Relaxed structures: InAl3AsSb3

In InAl3AsSb3, one Sb atom in 12 (next to 2 Al and 2 In) was replaced by Si, Ge or Te. All runs used one cell of 32 atoms, in which the atoms and the lattice relaxed.

InAl3AsSb3 (Pm), relaxed in r2SCAN+rVV10 (our DFT code):
{"group": "Pm", "cell": {"a": 7.495, "b": 4.325, "c": 7.521, "beta": 109.3}, "sites": [["Al", "1a", 0.4905, 0, 0.5095], ["Al", "1a", 0.9985, 0, 0.9976], ["Al", "1b", 0.0161, 0.5, 0.5065], ["As", "1b", 0.371, 0.5, 0.6109], ["In", "1b", 0.4952, 0.5, 0.9847], ["Sb", "1a", 0.367, 0, 0.1358], ["Sb", "1a", 0.8742, 0, 0.6239], ["Sb", "1b", 0.8875, 0.5, 0.1311]]}

InAl3AsSb3 (Pm), relaxed in LDA (CP2K):
{"group": "Pm", "cell": {"a": 7.432, "b": 4.293, "c": 7.45, "beta": 109.27}, "sites": [["Al", "1a", 0.4913, 0, 0.5094], ["Al", "1a", 0.9987, 0, 0.998], ["Al", "1b", 0.0151, 0.5, 0.5064], ["As", "1b", 0.3708, 0.5, 0.6105], ["In", "1b", 0.4952, 0.5, 0.985], ["Sb", "1a", 0.3669, 0, 0.1357], ["Sb", "1a", 0.8745, 0, 0.6242], ["Sb", "1b", 0.8876, 0.5, 0.1308]]}

Si substituting for Sb (next to 2 Al and 2 In) in InAl3AsSb3 (Pm), 1 in 12, relaxed in r2SCAN (our DFT code):
32
Lattice="-5.0745 0 -7.0684 -2.4773 -8.6035 7.026 -2.4773 8.6035 7.026" pbc="T T T"
In -6.151 -2.151 -3.536
In -6.151 2.151 -3.536
Al -2.469 0 -3.429
Al -3.781 -2.158 -0.143
Al -3.781 2.158 -0.143
Al -7.53 -4.287 -0.022
Al -7.535 0 -0.014
Al -7.53 4.287 -0.022
Sb -5.024 -4.308 0.854
Sb -5.024 0 0.852
Sb -5.024 4.308 0.854
Al -5.12 -4.282 3.565
In -8.78 -1.97 3.599
Al -5.125 0 3.565
In -8.78 1.97 3.599
Al -5.12 4.282 3.565
As -6.137 -6.461 4.385
Sb -2.591 -4.308 4.422
As -6.219 -2.139 4.383
Sb -2.598 0 4.432
As -6.219 2.139 4.383
Sb -2.591 4.308 4.422
As -6.137 6.461 4.385
Al -9.97 0 6.834
Al -6.26 -2.13 6.884
Al -6.26 2.13 6.884
Sb -3.739 -6.477 7.772
Sb -3.739 6.477 7.772
Sb -3.771 -2.147 7.855
Sb -7.518 0 7.891
Sb -3.771 2.147 7.855
Si -5.121 0 11.488

Si substituting for Sb (next to 2 Al and 2 In) in InAl3AsSb3 (Pm), 1 in 12, relaxed in PBEsol (our DFT code):
32
Lattice="-5.0615 0 -7.0463 -2.462 -8.5745 6.9976 -2.462 8.5745 6.9976" pbc="T T T"
In -6.132 -2.143 -3.53
In -6.132 2.143 -3.53
Al -2.465 0 -3.418
Al -3.768 -2.151 -0.147
Al -3.768 2.151 -0.147
Al -7.498 -4.273 -0.026
Al -7.504 0 -0.015
Al -7.498 4.273 -0.026
Sb -5.001 -4.296 0.849
Sb -5.001 0 0.848
Sb -5.001 4.296 0.849
Al -5.099 -4.268 3.546
Al -5.105 0 3.547
Al -5.099 4.268 3.546
In -8.745 -1.963 3.579
In -8.745 1.963 3.579
As -6.112 -6.442 4.358
Sb -2.576 -4.294 4.4
As -6.197 -2.133 4.356
Sb -2.585 0 4.414
As -6.197 2.133 4.356
Sb -2.576 4.294 4.4
As -6.112 6.442 4.358
Al -9.919 0 6.8
Al -6.23 -2.121 6.851
Al -6.23 2.121 6.851
Sb -3.72 -6.459 7.739
Sb -3.72 6.459 7.739
Sb -3.753 -2.141 7.827
Sb -3.753 2.141 7.827
Sb -7.481 0 7.861
Si -5.093 0 11.44

Si substituting for Sb (next to 2 Al and 2 In) in InAl3AsSb3 (Pm), 1 in 12, relaxed in r2SCAN+rVV10 (our DFT code):
32
Lattice="-5.0597 0 -7.0445 -2.4676 -8.572 7.0005 -2.4676 8.572 7.0005" pbc="T T T"
In -6.129 -2.142 -3.525
In -6.129 2.142 -3.525
Al -2.464 0 -3.418
Al -3.77 -2.15 -0.144
Al -3.77 2.15 -0.144
Al -7.505 -4.272 -0.023
Al -7.51 0 -0.014
Al -7.505 4.272 -0.023
Sb -5.008 0 0.849
Sb -5.008 -4.293 0.85
Sb -5.008 4.293 0.85
Al -5.104 -4.266 3.55
Al -5.104 4.266 3.55
In -8.748 -1.963 3.586
Al -5.109 0 3.55
In -8.748 1.963 3.586
As -6.115 -6.438 4.367
Sb -2.581 -4.291 4.403
As -6.197 -2.132 4.364
Sb -2.589 0 4.415
As -6.197 2.132 4.364
Sb -2.581 4.291 4.403
As -6.115 6.438 4.367
Al -9.935 0 6.807
Al -6.238 -2.122 6.858
Al -6.238 2.122 6.858
Sb -3.727 -6.455 7.745
Sb -3.727 6.455 7.745
Sb -3.759 -2.14 7.829
Sb -3.759 2.14 7.829
Sb -7.493 0 7.863
Si -5.103 0 11.445

Si substituting for Sb (next to 2 Al and 2 In) in InAl3AsSb3 (Pm), 1 in 12, relaxed in HSE06 (our DFT code):
32
Lattice="-5.0682 0 -7.0547 -2.4841 -8.5876 7.0195 -2.4841 8.5876 7.0195" pbc="T T T"
In -6.15 -2.148 -3.529
In -6.15 2.148 -3.529
Al -2.465 0 -3.423
Al -3.783 -2.154 -0.136
Al -3.783 2.154 -0.136
Al -7.531 -4.281 -0.014
Al -7.535 0 -0.007
Al -7.531 4.281 -0.014
Sb -5.027 -4.301 0.858
Sb -5.026 0 0.857
Sb -5.027 4.301 0.858
Al -5.121 -4.276 3.565
In -8.778 -1.969 3.598
Al -5.124 0 3.565
In -8.778 1.969 3.598
Al -5.121 4.276 3.565
As -6.147 -6.45 4.385
Sb -2.594 -4.301 4.42
As -6.223 -2.136 4.384
Sb -2.599 0 4.429
As -6.223 2.136 4.384
Sb -2.594 4.301 4.42
As -6.147 6.45 4.385
Al -9.978 0 6.834
Al -6.269 -2.125 6.886
Al -6.269 2.125 6.886
Sb -3.749 -6.466 7.766
Sb -3.779 -2.143 7.847
Sb -3.779 2.143 7.847
Sb -3.749 6.466 7.766
Sb -7.529 0 7.889
Si -5.13 0 11.477

Si substituting for Sb (next to 2 Al and 2 In) in InAl3AsSb3 (Pm), 1 in 12, relaxed in LDA (CP2K):
32
Lattice="-5.0143 0 -6.9857 -2.4436 -8.5057 6.9407 -2.4436 8.5057 6.9407" pbc="T T T"
In -6.08 -2.127 -3.496
In -6.08 2.127 -3.496
Al -2.442 0 -3.396
Al -3.736 -2.134 -0.137
Al -3.736 2.134 -0.137
Al -7.437 -4.24 -0.025
Al -7.443 0 -0.015
Al -7.437 4.24 -0.025
Sb -4.961 -4.261 0.84
Sb -4.962 0 0.839
Sb -4.961 4.261 0.84
Al -5.053 -4.235 3.514
Al -5.058 0 3.514
Al -5.053 4.235 3.514
In -8.667 -1.947 3.552
In -8.667 1.947 3.552
As -6.057 -6.39 4.328
As -6.138 -2.116 4.327
As -6.138 2.116 4.327
As -6.057 6.39 4.328
Sb -2.556 -4.263 4.366
Sb -2.564 0 4.378
Sb -2.556 4.263 4.366
Al -9.842 0 6.749
Al -6.18 -2.105 6.805
Al -6.18 2.105 6.805
Sb -3.69 -6.406 7.678
Sb -3.69 6.406 7.678
Sb -3.721 -2.124 7.762
Sb -7.422 0 7.794
Sb -3.721 2.124 7.762
Si -5.055 0 11.348

Ge substituting for Sb (next to 2 Al and 2 In) in InAl3AsSb3 (Pm), 1 in 12, relaxed in r2SCAN (our DFT code):
32
Lattice="-5.0788 0 -7.0745 -2.4788 -8.6089 7.0316 -2.4788 8.6089 7.0316" pbc="T T T"
In -6.164 -2.156 -3.537
In -6.164 2.156 -3.537
Al -2.496 0 -3.441
Al -3.784 -2.158 -0.144
Al -3.784 2.158 -0.144
Al -7.535 -4.292 -0.023
Al -7.54 0 -0.017
Al -7.535 4.292 -0.023
Sb -5.028 -4.31 0.854
Sb -5.028 0 0.852
Sb -5.028 4.31 0.854
Al -5.121 -4.288 3.566
In -8.771 -1.983 3.593
Al -5.123 0 3.567
In -8.771 1.983 3.593
Al -5.121 4.288 3.566
As -6.149 -6.463 4.387
Sb -2.593 -4.316 4.427
As -6.213 -2.142 4.388
Sb -2.597 0 4.435
As -6.213 2.142 4.388
Sb -2.593 4.316 4.427
As -6.149 6.463 4.387
Al -6.263 -2.134 6.89
Al -9.98 0 6.861
Al -6.263 2.134 6.89
Sb -3.744 -6.478 7.783
Sb -3.744 6.478 7.783
Sb -3.771 -2.148 7.856
Sb -7.521 0 7.894
Sb -3.771 2.148 7.856
Ge -5.141 0 11.503

Ge substituting for Sb (next to 2 Al and 2 In) in InAl3AsSb3 (Pm), 1 in 12, relaxed in PBEsol (our DFT code):
32
Lattice="-5.0665 0 -7.0535 -2.4638 -8.5811 7.0044 -2.4638 8.5811 7.0044" pbc="T T T"
In -6.146 -2.149 -3.531
In -6.146 2.149 -3.531
Al -2.496 0 -3.432
Al -3.772 -2.152 -0.148
Al -3.772 2.152 -0.148
Al -7.505 -4.278 -0.027
Al -7.509 0 -0.018
Al -7.505 4.278 -0.027
Sb -5.005 -4.298 0.848
Sb -5.005 0 0.848
Sb -5.005 4.298 0.848
Al -5.101 -4.275 3.548
Al -5.103 0 3.55
Al -5.101 4.275 3.548
In -8.735 -1.975 3.574
In -8.735 1.975 3.574
As -6.125 -6.444 4.361
Sb -2.579 -4.304 4.406
As -6.191 -2.136 4.362
Sb -2.584 0 4.417
As -6.191 2.136 4.362
Sb -2.579 4.304 4.406
As -6.125 6.444 4.361
Al -9.931 0 6.831
Al -6.233 -2.126 6.858
Al -6.233 2.126 6.858
Sb -3.726 -6.459 7.752
Sb -3.752 -2.143 7.83
Sb -3.752 2.143 7.83
Sb -3.726 6.459 7.752
Sb -7.483 0 7.864
Ge -5.116 0 11.458

Ge substituting for Sb (next to 2 Al and 2 In) in InAl3AsSb3 (Pm), 1 in 12, relaxed in r2SCAN+rVV10 (our DFT code):
32
Lattice="-5.0641 0 -7.0502 -2.4683 -8.5776 7.005 -2.4683 8.5776 7.005" pbc="T T T"
In -6.141 -2.148 -3.526
In -6.141 2.148 -3.526
Al -2.49 0 -3.43
Al -3.772 -2.15 -0.145
Al -3.772 2.15 -0.145
Al -7.51 -4.276 -0.025
Al -7.514 0 -0.017
Al -7.51 4.276 -0.025
Sb -5.011 -4.295 0.849
Sb -5.011 0 0.849
Sb -5.011 4.295 0.849
Al -5.104 -4.272 3.55
In -8.739 -1.975 3.58
Al -5.106 0 3.552
In -8.739 1.975 3.58
Al -5.104 4.272 3.55
As -6.125 -6.441 4.368
Sb -2.583 -4.299 4.407
As -6.191 -2.135 4.368
Sb -2.587 0 4.417
As -6.191 2.135 4.368
Sb -2.583 4.299 4.407
As -6.125 6.441 4.368
Al -9.943 0 6.832
Al -6.24 -2.126 6.862
Al -6.24 2.126 6.862
Sb -3.73 -6.455 7.754
Sb -3.757 -2.141 7.83
Sb -3.757 2.141 7.83
Sb -3.73 6.455 7.754
Sb -7.494 0 7.864
Ge -5.122 0 11.458

Ge substituting for Sb (next to 2 Al and 2 In) in InAl3AsSb3 (Pm), 1 in 12, relaxed in HSE06 (our DFT code):
32
Lattice="-5.0733 0 -7.0617 -2.4864 -8.5941 7.0263 -2.4864 8.5941 7.0263" pbc="T T T"
In -6.166 -2.155 -3.528
In -6.166 2.155 -3.528
Al -2.498 0 -3.436
Al -3.787 -2.155 -0.136
Al -3.787 2.155 -0.136
Al -7.538 -4.287 -0.015
Al -7.541 0 -0.01
Al -7.538 4.287 -0.015
Sb -5.032 -4.303 0.858
Sb -5.032 0 0.857
Sb -5.032 4.303 0.858
Al -5.123 -4.283 3.567
In -8.766 -1.983 3.591
Al -5.123 0 3.568
In -8.766 1.983 3.591
Al -5.123 4.283 3.567
As -6.163 -6.452 4.388
Sb -2.598 -4.313 4.426
As -6.218 -2.139 4.39
Sb -2.599 0 4.433
As -6.218 2.139 4.39
Sb -2.598 4.313 4.426
As -6.163 6.452 4.388
Al -6.272 -2.13 6.893
Al -9.991 0 6.868
Al -6.272 2.13 6.893
Sb -3.755 -6.467 7.779
Sb -3.779 -2.145 7.848
Sb -3.779 2.145 7.848
Sb -3.755 6.467 7.779
Sb -7.532 0 7.893
Ge -5.151 0 11.493

Ge substituting for Sb (next to 2 Al and 2 In) in InAl3AsSb3 (Pm), 1 in 12, relaxed in LDA (CP2K):
32
Lattice="-5.0189 0 -6.991 -2.4438 -8.5124 6.9445 -2.4438 8.5124 6.9445" pbc="T T T"
In -6.092 -2.133 -3.497
In -6.092 2.133 -3.497
Al -2.468 0 -3.407
Al -3.738 -2.134 -0.139
Al -3.738 2.134 -0.139
Al -7.442 -4.244 -0.028
Al -7.447 0 -0.019
Al -7.442 4.244 -0.028
Sb -4.964 -4.263 0.838
Sb -4.965 0 0.838
Sb -4.964 4.263 0.838
Al -5.053 -4.241 3.513
In -8.658 -1.957 3.547
Al -5.055 0 3.515
In -8.658 1.957 3.547
Al -5.053 4.241 3.513
As -6.067 -6.393 4.329
As -6.132 -2.119 4.33
As -6.132 2.119 4.33
As -6.067 6.393 4.329
Sb -2.557 -4.271 4.369
Sb -2.562 0 4.38
Sb -2.557 4.271 4.369
Al -6.18 -2.109 6.809
Al -9.848 0 6.773
Al -6.18 2.109 6.809
Sb -3.692 -6.407 7.686
Sb -3.692 6.407 7.686
Sb -3.718 -2.125 7.763
Sb -7.421 0 7.794
Sb -3.718 2.125 7.763
Ge -5.075 0 11.362

Te substituting for Sb (next to 2 Al and 2 In) in InAl3AsSb3 (Pm), 1 in 12, relaxed in r2SCAN (our DFT code):
32
Lattice="-5.0405 0 -7.1176 -2.5128 -8.7137 7.1123 -2.5128 8.7137 7.1123" pbc="T T T"
Al -5.043 0 -7.066
In -6.184 -2.171 -3.531
Al -2.733 0 -3.497
In -6.184 2.171 -3.531
Al -3.791 -2.173 -0.12
Al -3.791 2.173 -0.12
Al -7.535 -4.346 0.01
Al -7.523 0 -0.007
Al -7.535 4.346 0.01
Sb -5.023 -4.348 0.894
Sb -5.019 0 0.896
Sb -5.023 4.348 0.894
Al -5.157 -4.355 3.624
In -8.642 -2.281 3.56
Al -5.139 0 3.628
In -8.642 2.281 3.56
Al -5.157 4.355 3.624
As -6.181 -6.528 4.484
Sb -2.639 -4.341 4.51
As -6.162 -2.169 4.497
Sb -2.619 0 4.496
As -6.162 2.169 4.497
Sb -2.639 4.341 4.51
As -6.181 6.528 4.484
Al -6.304 -2.192 6.999
Al -6.304 2.192 6.999
Sb -3.787 -6.524 7.895
Sb -3.79 -2.162 7.897
Sb -3.79 2.162 7.897
Sb -3.787 6.524 7.895
Sb -7.53 0 7.991
Te -5.144 0 11.596

Te substituting for Sb (next to 2 Al and 2 In) in InAl3AsSb3 (Pm), 1 in 12, relaxed in PBEsol (our DFT code):
32
Lattice="-5.0197 0 -7.0966 -2.5002 -8.6845 7.0898 -2.5002 8.6845 7.0898" pbc="T T T"
Al -5.018 0 -7.043
In -6.156 -2.163 -3.526
Al -2.72 0 -3.491
In -6.156 2.163 -3.526
Al -3.776 -2.165 -0.123
Al -3.776 2.165 -0.123
Al -7.496 -4.328 0.014
Al -7.483 0 -0.006
Al -7.496 4.328 0.014
Sb -4.993 -4.332 0.895
Sb -4.989 0 0.897
Sb -4.993 4.332 0.895
In -8.612 -2.272 3.549
In -8.612 2.272 3.549
Al -5.138 -4.337 3.61
Al -5.119 0 3.613
Al -5.138 4.337 3.61
As -6.152 -6.504 4.465
Sb -2.628 -4.322 4.498
As -6.138 -2.16 4.478
Sb -2.607 0 4.481
As -6.138 2.16 4.478
Sb -2.628 4.322 4.498
As -6.152 6.504 4.465
Al -6.277 -2.186 6.974
Al -6.277 2.186 6.974
Sb -3.77 -6.5 7.869
Sb -3.774 -2.152 7.874
Sb -3.774 2.152 7.874
Sb -3.77 6.5 7.869
Sb -7.487 0 7.967
Te -5.118 0 11.559

Te substituting for Sb (next to 2 Al and 2 In) in InAl3AsSb3 (Pm), 1 in 12, relaxed in r2SCAN+rVV10 (our DFT code):
32
Lattice="-5.0261 0 -7.092 -2.499 -8.6836 7.0821 -2.499 8.6836 7.0821" pbc="T T T"
Al -5.028 0 -7.043
In -6.159 -2.164 -3.522
Al -2.725 0 -3.486
In -6.159 2.164 -3.522
Al -3.778 -2.165 -0.122
Al -3.778 2.165 -0.122
Al -7.507 -4.329 0.006
Al -7.494 0 -0.011
Al -7.507 4.329 0.006
Sb -5.004 -4.332 0.889
Sb -5 0 0.891
Sb -5.004 4.332 0.889
In -8.605 -2.273 3.543
In -8.605 2.273 3.543
Al -5.138 -4.338 3.607
Al -5.118 0 3.611
Al -5.138 4.338 3.607
As -6.152 -6.504 4.461
Sb -2.627 -4.325 4.488
As -6.135 -2.16 4.475
Sb -2.605 0 4.473
As -6.135 2.16 4.475
Sb -2.627 4.325 4.488
As -6.152 6.504 4.461
Al -6.278 -2.185 6.969
Al -6.278 2.185 6.969
Sb -3.77 -6.501 7.861
Sb -3.774 -2.153 7.865
Sb -3.774 2.153 7.865
Sb -3.77 6.501 7.861
Sb -7.498 0 7.955
Te -5.117 0 11.542

Te substituting for Sb (next to 2 Al and 2 In) in InAl3AsSb3 (Pm), 1 in 12, relaxed in HSE06 (our DFT code):
32
Lattice="-5.0296 0 -7.0952 -2.5163 -8.7235 7.0962 -2.5163 8.7235 7.0962" pbc="T T T"
Al -5.026 0 -7.041
In -6.18 -2.173 -3.515
Al -2.73 0 -3.481
In -6.18 2.173 -3.515
Al -3.788 -2.176 -0.116
Al -3.788 2.176 -0.116
Al -7.523 -4.351 0.018
Al -7.512 0 0.001
Al -7.523 4.351 0.018
Sb -5.013 -4.353 0.897
Sb -5.01 0 0.898
Sb -5.013 4.353 0.897
Al -5.16 -4.358 3.623
In -8.646 -2.281 3.563
Al -5.141 0 3.625
In -8.646 2.281 3.563
Al -5.16 4.358 3.623
As -6.183 -6.532 4.47
Sb -2.637 -4.345 4.497
As -6.167 -2.17 4.482
Sb -2.618 0 4.483
As -6.167 2.17 4.482
Sb -2.637 4.345 4.497
As -6.183 6.532 4.47
Al -6.305 -2.195 6.987
Al -6.305 2.195 6.987
Sb -3.786 -6.532 7.878
Sb -3.788 -2.165 7.882
Sb -3.788 2.165 7.882
Sb -3.786 6.532 7.878
Sb -7.523 0 7.979
Te -5.143 0 11.57

Te substituting for Sb (next to 2 Al and 2 In) in InAl3AsSb3 (Pm), 1 in 12, relaxed in LDA (CP2K):
32
Lattice="-4.9766 0 -7.0361 -2.4777 -8.6156 7.0286 -2.4777 8.6156 7.0286" pbc="T T T"
Al -4.98 0 -6.982
In -6.101 -2.146 -3.494
Al -2.698 0 -3.465
In -6.101 2.146 -3.494
Al -3.744 -2.148 -0.114
Al -3.744 2.148 -0.114
Al -7.436 -4.295 0.007
Al -7.425 0 -0.01
Al -7.436 4.295 0.007
Sb -4.956 -4.298 0.882
Sb -4.953 0 0.884
Sb -4.956 4.298 0.882
In -8.533 -2.253 3.519
In -8.533 2.253 3.519
Al -5.089 -4.302 3.573
Al -5.07 0 3.577
Al -5.089 4.302 3.573
As -6.093 -6.451 4.43
As -6.077 -2.143 4.443
Sb -2.582 0 4.442
As -6.077 2.143 4.443
As -6.093 6.451 4.43
Sb -2.604 -4.288 4.457
Sb -2.604 4.288 4.457
Al -6.222 -2.169 6.922
Al -6.222 2.169 6.922
Sb -3.736 -6.448 7.802
Sb -3.738 -2.137 7.805
Sb -3.738 2.137 7.805
Sb -3.736 6.448 7.802
Sb -7.427 0 7.894
Te -5.07 0 11.458
